Relaxed structures: Nb4ZnAlC2

One point defect at a time was put into Nb4ZnAlC2: Zn-on-C antisite; Nb vacancy (site 1 of 2). The perfect cell has 32 atoms. Its lattice was held, and the atoms relaxed.

A neutral Zn-on-C antisite in Nb4ZnAlC2 (P-6m2), 32-atom cell, relaxed in r2SCAN:
{"group": "P3m1", "cell": {"a": 6.259, "c": 13.764}, "sites": [["Al", "1b", "1/3", "2/3", 0.5057], ["Al", "3d", 0.3399, 0.1699, 0.5019], ["C", "1a", 0, 0, 0.7527], ["C", "3d", 0.0002, 0.5001, 0.2484], ["C", "3d", 0.5007, 0.0013, 0.7536], ["Nb", "1b", "1/3", "2/3", 0.1644], ["Nb", "1b", "1/3", "2/3", 0.8369], ["Nb", "1c", "2/3", "1/3", 0.3362], ["Nb", "1c", "2/3", "1/3", 0.6653], ["Nb", "3d", 0.1662, 0.3324, 0.6632], ["Nb", "3d", 0.1766, 0.3531, 0.3466], ["Nb", "3d", 0.33, 0.165, 0.8403], ["Nb", "3d", 0.363, 0.1815, 0.1494], ["Zn", "1a", 0, 0, 0.2431], ["Zn", "1c", "2/3", "1/3", 0.9886], ["Zn", "3d", 0.1772, 0.3544, 0.999]]}

A neutral Zn-on-C antisite in Nb4ZnAlC2 (P-6m2), 32-atom cell, relaxed in PBEsol:
{"group": "P3m1", "cell": {"a": 6.229, "c": 13.646}, "sites": [["Al", "1c", "2/3", "1/3", 0.5063], ["Al", "3d", 0.1642, 0.3285, 0.5018], ["C", "1b", "1/3", "2/3", 0.7529], ["C", "3d", 0.3325, 0.1663, 0.7537], ["C", "3d", 0.3336, 0.1668, 0.2481], ["Nb", "1a", 0, 0, 0.3359], ["Nb", "1a", 0, 0, 0.6656], ["Nb", "1c", "2/3", "1/3", 0.1634], ["Nb", "1c", "2/3", "1/3", 0.8378], ["Nb", "3d", 0.0007, 0.5004, 0.6641], ["Nb", "3d", 0.1516, 0.3033, 0.1494], ["Nb", "3d", 0.168, 0.336, 0.8399], ["Nb", "3d", 0.5106, 0.0212, 0.3462], ["Zn", "1a", 0, 0, 0.9886], ["Zn", "1b", "1/3", "2/3", 0.2433], ["Zn", "3d", 0.5065, 0.0131, 0.9988]]}

A neutral Zn-on-C antisite in Nb4ZnAlC2 (P-6m2), 32-atom cell, relaxed in r2SCAN+SOC:
{"group": "P3m1", "cell": {"a": 6.259, "c": 13.765}, "sites": [["Al", "1b", "1/3", "2/3", 0.5058], ["Al", "3d", 0.3398, 0.1699, 0.5019], ["C", "1a", 0, 0, 0.7527], ["C", "3d", 0.0002, 0.5001, 0.2484], ["C", "3d", 0.5007, 0.0013, 0.7536], ["Nb", "1b", "1/3", "2/3", 0.1644], ["Nb", "1b", "1/3", "2/3", 0.8369], ["Nb", "1c", "2/3", "1/3", 0.3362], ["Nb", "1c", "2/3", "1/3", 0.6653], ["Nb", "3d", 0.1662, 0.3324, 0.6632], ["Nb", "3d", 0.1766, 0.3532, 0.3466], ["Nb", "3d", 0.33, 0.165, 0.8403], ["Nb", "3d", 0.363, 0.1815, 0.1494], ["Zn", "1a", 0, 0, 0.2431], ["Zn", "1c", "2/3", "1/3", 0.9886], ["Zn", "3d", 0.1774, 0.3548, 0.999]]}

A neutral Nb vacancy (site 1 of 2) in Nb4ZnAlC2 (P-6m2), 32-atom cell, relaxed in r2SCAN:
{"group": "P3m1", "cell": {"a": 6.259, "c": 13.764}, "sites": [["Al", "1a", 0, 0, 0.4971], ["Al", "3d", 0.0159, 0.508, 0.4967], ["C", "1c", "2/3", "1/3", 0.2507], ["C", "1c", "2/3", "1/3", 0.7526], ["C", "3d", 0.1603, 0.3206, 0.2462], ["C", "3d", 0.1659, 0.3317, 0.7532], ["Nb", "1a", 0, 0, 0.1542], ["Nb", "1a", 0, 0, 0.8427], ["Nb", "1b", "1/3", "2/3", 0.6633], ["Nb", "3d", 0.0002, 0.5001, 0.8392], ["Nb", "3d", 0.0075, 0.5038, 0.1661], ["Nb", "3d", 0.3301, 0.1651, 0.3348], ["Nb", "3d", 0.333, 0.1665, 0.6628], ["Zn", "1b", "1/3", "2/3", 0.0017], ["Zn", "3d", 0.3523, 0.1761, 0.0014]]}

A neutral Nb vacancy (site 1 of 2) in Nb4ZnAlC2 (P-6m2), 32-atom cell, relaxed in PBEsol:
{"group": "P3m1", "cell": {"a": 6.229, "c": 13.646}, "sites": [["Al", "1a", 0, 0, 0.4971], ["Al", "3d", 0.0162, 0.5081, 0.4963], ["C", "1c", "2/3", "1/3", 0.25], ["C", "1c", "2/3", "1/3", 0.7527], ["C", "3d", 0.1617, 0.3234, 0.2471], ["C", "3d", 0.1659, 0.3318, 0.7532], ["Nb", "1a", 0, 0, 0.1549], ["Nb", "1a", 0, 0, 0.8422], ["Nb", "1b", "1/3", "2/3", 0.664], ["Nb", "3d", 0.0001, 0.5, 0.8393], ["Nb", "3d", 0.007, 0.5035, 0.1654], ["Nb", "3d", 0.3304, 0.1652, 0.3344], ["Nb", "3d", 0.333, 0.1665, 0.6634], ["Zn", "1b", "1/3", "2/3", 0.0014], ["Zn", "3d", 0.3496, 0.1748, 0.0014]]}

A neutral Nb vacancy (site 1 of 2) in Nb4ZnAlC2 (P-6m2), 32-atom cell, relaxed in r2SCAN+SOC:
{"group": "P3m1", "cell": {"a": 6.259, "c": 13.765}, "sites": [["Al", "1a", 0, 0, 0.4971], ["Al", "3d", 0.0159, 0.508, 0.4967], ["C", "1c", "2/3", "1/3", 0.2507], ["C", "1c", "2/3", "1/3", 0.7526], ["C", "3d", 0.1603, 0.3207, 0.2462], ["C", "3d", 0.1659, 0.3317, 0.7532], ["Nb", "1a", 0, 0, 0.1542], ["Nb", "1a", 0, 0, 0.8427], ["Nb", "1b", "1/3", "2/3", 0.6633], ["Nb", "3d", 0.0002, 0.5001, 0.8392], ["Nb", "3d", 0.0075, 0.5037, 0.1661], ["Nb", "3d", 0.3302, 0.1651, 0.3348], ["Nb", "3d", 0.333, 0.1665, 0.6629], ["Zn", "1b", "1/3", "2/3", 0.0017], ["Zn", "3d", 0.3523, 0.1761, 0.0014]]}
